Relaxed structures: TiAuZnGa

In TiAuZnGa, one Zn atom in 8 was replaced by Mg, Cu or Ag. All runs used one cell of 32 atoms, in which the atoms and the lattice relaxed.

TiAuZnGa (Pmmm), relaxed in HSE06:
{"group": "Pmmm", "cell": {"a": 3.9, "b": 3.907, "c": 4.143}, "sites": [["Au", "1d", 0.5, 0, 0.5], ["Ga", "1f", 0.5, 0.5, 0], ["Ti", "1a", 0, 0, 0], ["Zn", "1g", 0, 0.5, 0.5]]}

Mg substituting for Zn in TiAuZnGa (Pmmm), 1 in 8, relaxed in r2SCAN:
{"group": "Fmmm", "cell": {"a": 8.27, "b": 15.583, "c": 15.65}, "sites": [["Au", "16m", 0, 0.125, 0.3749], ["Au", "16m", 0, 0.1253, 0.1256], ["Ga", "16j", 0.25, 0.25, 0.126], ["Ga", "16n", 0.2465, 0, 0.1247], ["Mg", "4b", 0, 0, 0.5], ["Ti", "16k", 0.25, 0.1245, 0.25], ["Ti", "16o", 0.2435, 0.1277, 0], ["Zn", "4a", 0, 0, 0], ["Zn", "8c", 0, 0.25, 0.25], ["Zn", "8h", 0, 0.2473, 0.5], ["Zn", "8i", 0, 0, 0.2506]]}

Mg substituting for Zn in TiAuZnGa (Pmmm), 1 in 8, relaxed in PBEsol:
{"group": "Fmmm", "cell": {"a": 8.202, "b": 15.473, "c": 15.601}, "sites": [["Au", "16m", 0, 0.1252, 0.3747], ["Au", "16m", 0, 0.1253, 0.1256], ["Ga", "16j", 0.25, 0.25, 0.1259], ["Ga", "16n", 0.2463, 0, 0.1248], ["Mg", "4b", 0, 0, 0.5], ["Ti", "16k", 0.25, 0.1245, 0.25], ["Ti", "16o", 0.2435, 0.1276, 0], ["Zn", "4a", 0, 0, 0], ["Zn", "8c", 0, 0.25, 0.25], ["Zn", "8h", 0, 0.2474, 0.5], ["Zn", "8i", 0, 0, 0.2507]]}

Mg substituting for Zn in TiAuZnGa (Pmmm), 1 in 8, relaxed in HSE06:
{"group": "Fmmm", "cell": {"a": 8.363, "b": 15.553, "c": 15.662}, "sites": [["Au", "16m", 0, 0.1252, 0.1252], ["Au", "16m", 0, 0.1255, 0.3747], ["Ga", "16k", 0.25, 0.1259, 0.25], ["Ga", "16o", 0.2466, 0.1248, 0.5], ["Mg", "4a", 0, 0, 0], ["Ti", "16j", 0.25, 0.25, 0.1244], ["Ti", "16n", 0.2444, 0, 0.3727], ["Zn", "4b", 0, 0, 0.5], ["Zn", "8c", 0, 0.25, 0.25], ["Zn", "8h", 0, 0.2495, 0], ["Zn", "8i", 0, 0, 0.2476]]}

Cu substituting for Zn in TiAuZnGa (Pmmm), 1 in 8, relaxed in r2SCAN:
{"group": "Fmmm", "cell": {"a": 8.184, "b": 15.542, "c": 15.66}, "sites": [["Au", "16m", 0, 0.1242, 0.3758], ["Au", "16m", 0, 0.1249, 0.1249], ["Cu", "4b", 0, 0, 0.5], ["Ga", "16j", 0.25, 0.25, 0.1252], ["Ga", "16n", 0.2443, 0, 0.3764], ["Ti", "16k", 0.25, 0.1246, 0.25], ["Ti", "16o", 0.2497, 0.1251, 0.5], ["Zn", "4a", 0, 0, 0], ["Zn", "8c", 0, 0.25, 0.25], ["Zn", "8h", 0, 0.2499, 0.5], ["Zn", "8i", 0, 0, 0.2483]]}

Cu substituting for Zn in TiAuZnGa (Pmmm), 1 in 8, relaxed in PBEsol:
{"group": "Fmmm", "cell": {"a": 8.123, "b": 15.436, "c": 15.6}, "sites": [["Au", "16m", 0, 0.1241, 0.3759], ["Au", "16m", 0, 0.1248, 0.1249], ["Cu", "4b", 0, 0, 0.5], ["Ga", "16j", 0.25, 0.25, 0.1253], ["Ga", "16n", 0.2446, 0, 0.3765], ["Ti", "16k", 0.25, 0.1247, 0.25], ["Ti", "16o", 0.2498, 0.1251, 0.5], ["Zn", "4a", 0, 0, 0], ["Zn", "8c", 0, 0.25, 0.25], ["Zn", "8h", 0, 0.25, 0.5], ["Zn", "8i", 0, 0, 0.2485]]}

Cu substituting for Zn in TiAuZnGa (Pmmm), 1 in 8, relaxed in HSE06:
{"group": "Fmmm", "cell": {"a": 8.259, "b": 15.601, "c": 15.621}, "sites": [["Au", "16m", 0, 0.1243, 0.1242], ["Au", "16m", 0, 0.1249, 0.3748], ["Cu", "4a", 0, 0, 0], ["Ga", "16k", 0.25, 0.1252, 0.25], ["Ga", "16o", 0.2442, 0.1236, 0], ["Ti", "16j", 0.25, 0.25, 0.1246], ["Ti", "16n", 0.2497, 0, 0.125], ["Zn", "4b", 0, 0, 0.5], ["Zn", "8c", 0, 0.25, 0.25], ["Zn", "8h", 0, 0.2481, 0.5], ["Zn", "8i", 0, 0, 0.2497]]}

Ag substituting for Zn in TiAuZnGa (Pmmm), 1 in 8, relaxed in r2SCAN:
{"group": "Fmmm", "cell": {"a": 8.225, "b": 15.616, "c": 15.702}, "sites": [["Ag", "4b", 0, 0, 0.5], ["Au", "16m", 0, 0.125, 0.1251], ["Au", "16m", 0, 0.1272, 0.373], ["Ga", "16j", 0.25, 0.25, 0.1257], ["Ga", "16n", 0.2497, 0, 0.1246], ["Ti", "16k", 0.25, 0.1244, 0.25], ["Ti", "16o", 0.2457, 0.1271, 0], ["Zn", "4a", 0, 0, 0], ["Zn", "8c", 0, 0.25, 0.25], ["Zn", "8h", 0, 0.2483, 0.5], ["Zn", "8i", 0, 0, 0.2502]]}

Ag substituting for Zn in TiAuZnGa (Pmmm), 1 in 8, relaxed in PBEsol:
{"group": "Fmmm", "cell": {"a": 8.155, "b": 15.509, "c": 15.649}, "sites": [["Ag", "4b", 0, 0, 0.5], ["Au", "16m", 0, 0.125, 0.1251], ["Au", "16m", 0, 0.127, 0.3733], ["Ga", "16j", 0.25, 0.25, 0.1257], ["Ga", "16n", 0.2499, 0, 0.3755], ["Ti", "16k", 0.25, 0.1244, 0.25], ["Ti", "16o", 0.2459, 0.1272, 0], ["Zn", "4a", 0, 0, 0], ["Zn", "8c", 0, 0.25, 0.25], ["Zn", "8h", 0, 0.2485, 0.5], ["Zn", "8i", 0, 0, 0.2502]]}

Ag substituting for Zn in TiAuZnGa (Pmmm), 1 in 8, relaxed in HSE06:
{"group": "Fmmm", "cell": {"a": 8.322, "b": 15.597, "c": 15.689}, "sites": [["Ag", "4a", 0, 0, 0], ["Au", "16m", 0, 0.1248, 0.3749], ["Au", "16m", 0, 0.1272, 0.1272], ["Ga", "16k", 0.25, 0.1254, 0.25], ["Ga", "16o", 0.2497, 0.1246, 0.5], ["Ti", "16j", 0.25, 0.25, 0.1245], ["Ti", "16n", 0.2464, 0, 0.3734], ["Zn", "4b", 0, 0, 0.5], ["Zn", "8c", 0, 0.25, 0.25], ["Zn", "8h", 0, 0.2499, 0], ["Zn", "8i", 0, 0, 0.2484]]}
